Relaxed structures: CsAgBr2

In CsAgBr2, every Ag atom was replaced by Na, Cu or Au. Each began in the structure of CsAgBr2, and the atoms and the lattice relaxed within its symmetry.

CsAgBr2 (P4/nmm), relaxed in PBEsol (GPAW):
{"group": "P4/nmm", "origin": 2, "cell": {"a": 5.198, "c": 10.131}, "sites": [["Ag", "2c", 0.25, 0.25, 0.1013], ["Br", "2a", 0.25, 0.75, 0], ["Br", "2c", 0.25, 0.25, 0.3573], ["Cs", "2c", 0.25, 0.25, 0.7101]]}

CsAgBr2 (P4/nmm), relaxed in optB88-vdW (VASP):
{"group": "P4/nmm", "origin": 2, "cell": {"a": 5.259, "c": 10.226}, "sites": [["Ag", "2c", 0.25, 0.25, 0.1052], ["Br", "2a", 0.25, 0.75, 0], ["Br", "2c", 0.25, 0.25, 0.3626], ["Cs", "2c", 0.25, 0.25, 0.7118]]}

CsAgBr2 (P4/nmm), relaxed in HSE12s (VASP):
{"group": "P4/nmm", "origin": 2, "cell": {"a": 5.335, "c": 10.378}, "sites": [["Ag", "2c", 0.25, 0.25, 0.0973], ["Br", "2a", 0.25, 0.75, 0], ["Br", "2c", 0.25, 0.25, 0.3527], ["Cs", "2c", 0.25, 0.25, 0.7026]]}

CsAgBr2 (P4/nmm), relaxed in PBEsol+D3(BJ) (SIESTA):
{"group": "P4/nmm", "origin": 2, "cell": {"a": 5.066, "c": 9.97}, "sites": [["Ag", "2c", 0.25, 0.25, 0.1109], ["Br", "2a", 0.25, 0.75, 0], ["Br", "2c", 0.25, 0.25, 0.3693], ["Cs", "2c", 0.25, 0.25, 0.7152]]}

CsNaBr2 (P4/nmm), unstable to distortion according to a learned potential, relaxed in r2SCAN (VASP):
{"group": "P4/nmm", "origin": 2, "cell": {"a": 5.419, "c": 10.456}, "sites": [["Br", "2a", 0.25, 0.75, 0], ["Br", "2c", 0.25, 0.25, 0.351], ["Cs", "2c", 0.25, 0.25, 0.6931], ["Na", "2c", 0.25, 0.25, 0.0866]]}

CsNaBr2 (P4/nmm), unstable to distortion according to a learned potential, relaxed in HSE12s (VASP):
{"group": "P4/nmm", "origin": 2, "cell": {"a": 5.439, "c": 10.595}, "sites": [["Br", "2a", 0.25, 0.75, 0], ["Br", "2c", 0.25, 0.25, 0.3504], ["Cs", "2c", 0.25, 0.25, 0.6875], ["Na", "2c", 0.25, 0.25, 0.0871]]}

CsNaBr2 (P4/nmm), unstable to distortion according to a learned potential, relaxed in PBEsol+D3(BJ) (SIESTA):
{"group": "P4/nmm", "origin": 2, "cell": {"a": 5.238, "c": 10.15}, "sites": [["Br", "2a", 0.25, 0.75, 0], ["Br", "2c", 0.25, 0.25, 0.3606], ["Cs", "2c", 0.25, 0.25, 0.698], ["Na", "2c", 0.25, 0.25, 0.0941]]}

CsCuBr2 (P4/nmm), unstable to distortion according to a learned potential, relaxed in r2SCAN (VASP):
{"group": "P4/nmm", "origin": 2, "cell": {"a": 5.083, "c": 9.839}, "sites": [["Br", "2a", 0.25, 0.75, 0], ["Br", "2c", 0.25, 0.25, 0.3366], ["Cs", "2c", 0.25, 0.25, 0.7108], ["Cu", "2c", 0.25, 0.25, 0.0924]]}

CsCuBr2 (P4/nmm), unstable to distortion according to a learned potential, relaxed in HSE12s (VASP):
{"group": "P4/nmm", "origin": 2, "cell": {"a": 5.125, "c": 9.96}, "sites": [["Br", "2a", 0.25, 0.75, 0], ["Br", "2c", 0.25, 0.25, 0.3362], ["Cs", "2c", 0.25, 0.25, 0.7078], ["Cu", "2c", 0.25, 0.25, 0.0922]]}

CsCuBr2 (P4/nmm), unstable to distortion according to a learned potential, relaxed in HSE06 (VASP):
{"group": "P4/nmm", "origin": 2, "cell": {"a": 5.124, "c": 9.988}, "sites": [["Br", "2a", 0.25, 0.75, 0], ["Br", "2c", 0.25, 0.25, 0.3353], ["Cs", "2c", 0.25, 0.25, 0.7091], ["Cu", "2c", 0.25, 0.25, 0.0929]]}

CsCuBr2 (P4/nmm), unstable to distortion according to a learned potential, relaxed in PBEsol+D3(BJ) (SIESTA):
{"group": "P4/nmm", "origin": 2, "cell": {"a": 4.896, "c": 9.509}, "sites": [["Br", "2a", 0.25, 0.75, 0], ["Br", "2c", 0.25, 0.25, 0.3493], ["Cs", "2c", 0.25, 0.25, 0.714], ["Cu", "2c", 0.25, 0.25, 0.0982]]}

CsAuBr2 (P4/nmm), unstable to distortion according to a learned potential, relaxed in optB88-vdW (VASP):
{"group": "P4/nmm", "origin": 2, "cell": {"a": 5.195, "c": 10.294}, "sites": [["Au", "2c", 0.25, 0.25, 0.1219], ["Br", "2a", 0.25, 0.75, 0], ["Br", "2c", 0.25, 0.25, 0.3714], ["Cs", "2c", 0.25, 0.25, 0.7221]]}

CsAuBr2 (P4/nmm), unstable to distortion according to a learned potential, relaxed in r2SCAN (VASP):
{"group": "P4/nmm", "origin": 2, "cell": {"a": 5.226, "c": 10.306}, "sites": [["Au", "2c", 0.25, 0.25, 0.1181], ["Br", "2a", 0.25, 0.75, 0], ["Br", "2c", 0.25, 0.25, 0.3646], ["Cs", "2c", 0.25, 0.25, 0.7219]]}

CsAuBr2 (P4/nmm), unstable to distortion according to a learned potential, relaxed in HSE12s (VASP):
{"group": "P4/nmm", "origin": 2, "cell": {"a": 5.26, "c": 10.372}, "sites": [["Au", "2c", 0.25, 0.25, 0.1122], ["Br", "2a", 0.25, 0.75, 0], ["Br", "2c", 0.25, 0.25, 0.3583], ["Cs", "2c", 0.25, 0.25, 0.7159]]}

CsAuBr2 (P4/nmm), unstable to distortion according to a learned potential, relaxed in HSE06 (VASP):
{"group": "P4/nmm", "origin": 2, "cell": {"a": 5.261, "c": 10.413}, "sites": [["Au", "2c", 0.25, 0.25, 0.1134], ["Br", "2a", 0.25, 0.75, 0], ["Br", "2c", 0.25, 0.25, 0.3585], ["Cs", "2c", 0.25, 0.25, 0.7176]]}

CsAuBr2 (P4/nmm), unstable to distortion according to a learned potential, relaxed in PBEsol+D3(BJ) (SIESTA):
{"group": "P4/nmm", "origin": 2, "cell": {"a": 5.009, "c": 10.024}, "sites": [["Au", "2c", 0.25, 0.25, 0.1249], ["Br", "2a", 0.25, 0.75, 0], ["Br", "2c", 0.25, 0.25, 0.3783], ["Cs", "2c", 0.25, 0.25, 0.724]]}

CsNaBr2 (P4/nmm), held on the lattice of CsAgBr2, relaxed in PBEsol (GPAW):
{"group": "P4/nmm", "origin": 2, "cell": {"a": 5.198, "c": 10.131}, "sites": [["Br", "2a", 0.25, 0.75, 0], ["Br", "2c", 0.25, 0.25, 0.3619], ["Cs", "2c", 0.25, 0.25, 0.699], ["Na", "2c", 0.25, 0.25, 0.0957]]}

CsNaBr2 (P4/nmm), held on the lattice of CsAgBr2, relaxed in r2SCAN (VASP):
{"group": "P4/nmm", "origin": 2, "cell": {"a": 5.303, "c": 10.254}, "sites": [["Br", "2a", 0.25, 0.75, 0], ["Br", "2c", 0.25, 0.25, 0.3551], ["Cs", "2c", 0.25, 0.25, 0.6971], ["Na", "2c", 0.25, 0.25, 0.0892]]}

CsNaBr2 (P4/nmm), held on the lattice of CsAgBr2, relaxed in HSE12s (VASP):
{"group": "P4/nmm", "origin": 2, "cell": {"a": 5.335, "c": 10.378}, "sites": [["Br", "2a", 0.25, 0.75, 0], ["Br", "2c", 0.25, 0.25, 0.3544], ["Cs", "2c", 0.25, 0.25, 0.6922], ["Na", "2c", 0.25, 0.25, 0.0897]]}

CsNaBr2 (P4/nmm), held on the lattice of CsAgBr2, relaxed in HSE06 (VASP):
{"group": "P4/nmm", "origin": 2, "cell": {"a": 5.338, "c": 10.402}, "sites": [["Br", "2a", 0.25, 0.75, 0], ["Br", "2c", 0.25, 0.25, 0.3546], ["Cs", "2c", 0.25, 0.25, 0.6925], ["Na", "2c", 0.25, 0.25, 0.0901]]}

CsNaBr2 (P4/nmm), held on the lattice of CsAgBr2, relaxed in PBEsol+D3(BJ) (SIESTA):
{"group": "P4/nmm", "origin": 2, "cell": {"a": 5.067, "c": 9.967}, "sites": [["Br", "2a", 0.25, 0.75, 0], ["Br", "2c", 0.25, 0.25, 0.3684], ["Cs", "2c", 0.25, 0.25, 0.7049], ["Na", "2c", 0.25, 0.25, 0.102]]}
